Crystal record: NiAgCuAl5 (P3m1)

NiAgCuAl5 was modelled from IrAgCuAl5 (P3m1; itself made from IrAl3 by substitution) by replacing Ir by Ni.

VASP relaxed the cell in r2SCAN, with PBE PAW potentials (Al, Ni, Cu, Ag), a 500 eV cutoff, Gaussian smearing of 0.1 eV. A copy was also relaxed with the machine-learned potential MACE-MPA-0.

Computing times, on virtual CPUs of a shared Intel Xeon server
Method | k-points | One run
r2SCAN (VASP) | 9×9×4 | not given
r2SCAN (GPAW) | 9×9×4 | 2 min on 8 CPUs
OFR2 (VASP) | 9×9×4 | not given
HSE06 (VASP) | 8×8×4 | not given
M06-SX (VASP) | 8×8×4 | not given
MACE-MPA-0 | n/a | under 1 s on 1 CPU
PBEsol+DMFT (w2dynamics) | 10×10×6 | not given
One run is the wall time to compute the 8-atom cell from scratch, at fixed geometry with those k-points, plus any analysis of its bands, orbitals and charges, which differs between methods. HSE06 (VASP) takes its exact exchange from every second k-point along each axis. M06-SX (VASP) takes its exact exchange from every second k-point along each axis. DMFT's k-points and times are for primitive cells, which can have fewer atoms, and one run covers its bands and all the iterations of its loop.

A machine-learned potential finds that this structure, once disturbed, distorts and gains at least 26 meV per atom. The properties listed below are for a state with no moment on Ni. The density of states is a broadened average over interpolated bands, and can be 20% or more from the value at the Fermi level itself.

The crystal is trigonal (P3m1). Its primitive cell in POSCAR format:
NiAgCuAl5
1.0
4.2177 0 0
-2.1088 3.6526 0
0 0 7.7406
Al Cu Ag Ni
5 1 1 1
Direct
0 0 0.1838
0 0 0.8045
0.3333 0.6667 0.6166
0.6667 0.3333 0.0331
0.6667 0.3333 0.422
0.3333 0.6667 0.9327
0.3333 0.6667 0.2807
0.6667 0.3333 0.7265

At 0 K, MACE-MPA-0 finds almost no stiffness against one strain.

Property | r2SCAN | MACE-MPA-0
Formation energy (eV/atom) | −0.172 | −0.170
Volume per atom (Å³) | 14.91 | 15.33
Density of states at E_F (states/eV per atom) | 0.24 | n/a

It has no band gap in r2SCAN. It has none in HSE06 or M06-SX either. Dynamical mean-field theory (PBEsol+DMFT in w2dynamics; U = 8.5 eV and J = 0.93 eV on Ni d) describes the paramagnet at 600 K. Such results depend on U and J. The paramagnet is a Fermi liquid. It has a mass enhancement of 1.0 and no large unscreened d moment.